Relaxed structures: FeGe2

Films of FeGe2 with (100) faces were cut to different thicknesses. Each has the bulk's composition, and bare surfaces. The in-plane lattice was held at the bulk's, and all atoms relaxed.

The (100) surface of FeGe2 (I4/mcm), 5.8 Å film, spin-polarized, relaxed in r2SCAN:
12
Lattice="5.9269 0 0 0 4.9086 0 0 0 17.7246" pbc="T T F"
Ge 4.513 0 6.698
Ge 1.414 2.454 6.698
Ge 1.01 0 7.525
Ge 4.917 2.454 7.525
Fe 2.963 1.227 8.283
Fe 2.963 3.681 8.283
Fe 0 1.227 9.442
Fe 0 3.681 9.442
Ge 3.973 0 10.199
Ge 1.954 2.454 10.199
Ge 1.55 0 11.027
Ge 4.377 2.454 11.027

The (100) surface of FeGe2 (I4/mcm), 5.8 Å film, spin-polarized, relaxed in PBEsol:
12
Lattice="5.8071 0 0 0 4.8799 0 0 0 17.7246" pbc="T T F"
Ge 4.513 0 6.577
Ge 1.294 2.44 6.577
Fe 2.904 1.22 7.757
Fe 2.904 3.66 7.757
Ge 0.893 0 8.037
Ge 4.914 2.44 8.037
Ge 3.797 0 9.688
Ge 2.011 2.44 9.688
Fe 0 1.22 9.968
Fe 0 3.66 9.968
Ge 1.61 0 11.148
Ge 4.197 2.44 11.148

The (100) surface of FeGe2 (I4/mcm), 8.7 Å film, spin-polarized, relaxed in r2SCAN:
18
Lattice="5.9269 0 0 0 4.9086 0 0 0 20.6287" pbc="T T F"
Ge 4.728 0 6.378
Ge 1.199 2.454 6.378
Fe 2.963 1.227 7.554
Fe 2.963 3.681 7.554
Ge 0.855 0 8.012
Ge 5.072 2.454 8.012
Ge 4.039 0 9.356
Ge 1.888 2.454 9.356
Fe 0 1.227 10.314
Fe 0 3.681 10.314
Ge 1.888 0 11.273
Ge 4.039 2.454 11.273
Ge 5.072 0 12.617
Ge 0.855 2.454 12.617
Fe 2.963 1.227 13.075
Fe 2.963 3.681 13.075
Ge 1.199 0 14.251
Ge 4.728 2.454 14.251

The (100) surface of FeGe2 (I4/mcm), 8.7 Å film, spin-polarized, relaxed in PBEsol:
18
Lattice="5.8071 0 0 0 4.8799 0 0 0 20.6287" pbc="T T F"
Ge 4.61 0 6.51
Ge 1.197 2.44 6.51
Fe 2.904 1.22 7.583
Fe 2.904 3.66 7.583
Ge 0.89 0 8.159
Ge 4.917 2.44 8.159
Ge 3.843 0 9.446
Ge 1.964 2.44 9.446
Fe 0 1.22 10.314
Fe 0 3.66 10.314
Ge 1.964 0 11.182
Ge 3.843 2.44 11.182
Ge 4.917 0 12.469
Ge 0.89 2.44 12.469
Fe 2.904 1.22 13.046
Fe 2.904 3.66 13.046
Ge 1.197 0 14.119
Ge 4.61 2.44 14.119

The (100) surface of FeGe2 (I4/mcm), 11.6 Å film, spin-polarized, relaxed in r2SCAN:
24
Lattice="5.9269 0 0 0 4.9086 0 0 0 23.5328" pbc="T T F"
Ge 4.72 0 6.379
Ge 1.207 2.454 6.379
Fe 2.963 1.227 7.479
Fe 2.963 3.681 7.479
Ge 0.876 0 8.017
Ge 5.051 2.454 8.017
Ge 3.921 0 9.394
Ge 2.006 2.454 9.394
Fe 0 1.227 10.239
Fe 0 3.681 10.239
Ge 2.051 0 11.197
Ge 3.876 2.454 11.197
Ge 5.015 0 12.336
Ge 0.912 2.454 12.336
Fe 2.963 1.227 13.294
Fe 2.963 3.681 13.294
Ge 0.957 0 14.139
Ge 4.97 2.454 14.139
Ge 3.839 0 15.515
Ge 2.087 2.454 15.515
Fe 0 1.227 16.054
Fe 0 3.681 16.054
Ge 1.757 0 17.154
Ge 4.17 2.454 17.154

The (100) surface of FeGe2 (I4/mcm), 11.6 Å film, spin-polarized, relaxed in PBEsol:
24
Lattice="5.8071 0 0 0 4.8799 0 0 0 23.5328" pbc="T T F"
Ge 4.61 0 6.493
Ge 1.197 2.44 6.493
Fe 2.904 1.22 7.582
Fe 2.904 3.66 7.582
Ge 0.894 0 8.154
Ge 4.914 2.44 8.154
Ge 3.835 0 9.434
Ge 1.972 2.44 9.434
Fe 0 1.22 10.286
Fe 0 3.66 10.286
Ge 1.995 0 11.223
Ge 3.813 2.44 11.223
Ge 4.898 0 12.31
Ge 0.909 2.44 12.31
Fe 2.904 1.22 13.247
Fe 2.904 3.66 13.247
Ge 0.931 0 14.099
Ge 4.876 2.44 14.099
Ge 3.797 0 15.379
Ge 2.01 2.44 15.379
Fe 0 1.22 15.95
Fe 0 3.66 15.95
Ge 1.707 0 17.04
Ge 4.1 2.44 17.04
